Relaxed structures: MoCrO4

Films of MoCrO4 with (100) faces were cut to different thicknesses. Each has the bulk's composition, and bare surfaces. Indices refer to the conventional cell of the ordered crystal (Cmmm). On the tetragonal axes of the simpler crystal in which Cr and Mo aren't told apart, (100) is of the type {110}. The in-plane lattice was held at the bulk's, and all atoms relaxed.

MoCrO4 (Cmmm), spin-polarized, not the ground state, relaxed in PBE (VASP):
{"group": "Cmmm", "cell": {"a": 6.494, "b": 6.715, "c": 2.919}, "sites": [["Cr", "2c", 0, 0.5, 0.5], ["Mo", "2a", 0, 0, 0], ["O", "4g", 0.2027, 0.5, 0], ["O", "4j", 0, 0.2066, 0.5]]}

The (100) surface of MoCrO4 (Cmmm), 6.5 Å film, spin-polarized, not the ground state, relaxed in PBE (VASP):
12
Lattice="2.9188 0 0 0 6.7155 0 0 0 18.8793" pbc="T T F"
O 0 0 6.355
Cr 1.459 0 7.412
O 1.459 2.058 7.605
O 1.459 4.658 7.605
Mo 0 3.358 8.117
O 0 0 8.971
O 0 3.358 9.908
Mo 0 0 10.762
O 1.459 1.3 11.275
O 1.459 5.416 11.275
Cr 1.459 3.358 11.468
O 0 3.358 12.524

The (100) surface of MoCrO4 (Cmmm), 9.7 Å film, spin-polarized, not the ground state, relaxed in PBE (VASP):
18
Lattice="2.9188 0 0 0 6.7155 0 0 0 22.1259" pbc="T T F"
O 0 0 6.563
O 1.459 2.071 7.479
O 1.459 4.645 7.479
Cr 1.459 0 7.599
Mo 0 3.358 7.946
O 0 0 9.134
O 0 3.358 9.76
Mo 0 0 11.063
O 1.459 1.41 11.063
Cr 1.459 3.358 11.063
O 1.459 5.306 11.063
O 0 3.358 12.366
O 0 0 12.992
Mo 0 3.358 14.18
Cr 1.459 0 14.527
O 1.459 2.071 14.646
O 1.459 4.645 14.646
O 0 0 15.563

The (100) surface of MoCrO4 (Cmmm), 13.0 Å film, spin-polarized, not the ground state, relaxed in PBE (VASP):
24
Lattice="2.9188 0 0 0 6.7155 0 0 0 25.3726" pbc="T T F"
O 0 0 6.412
Cr 1.459 0 7.458
O 1.459 2.068 7.526
O 1.459 4.648 7.526
Mo 0 3.358 8.03
O 0 0 9
O 0 3.358 9.83
Mo 0 0 10.854
O 1.459 1.387 11.032
O 1.459 5.329 11.032
Cr 1.459 3.358 11.251
O 0 3.358 12.47
O 0 0 12.902
Cr 1.459 0 14.121
O 1.459 1.971 14.341
O 1.459 4.745 14.341
Mo 0 3.358 14.519
O 0 0 15.543
O 0 3.358 16.372
Mo 0 0 17.343
O 1.459 1.29 17.847
O 1.459 5.426 17.847
Cr 1.459 3.358 17.914
O 0 3.358 18.96
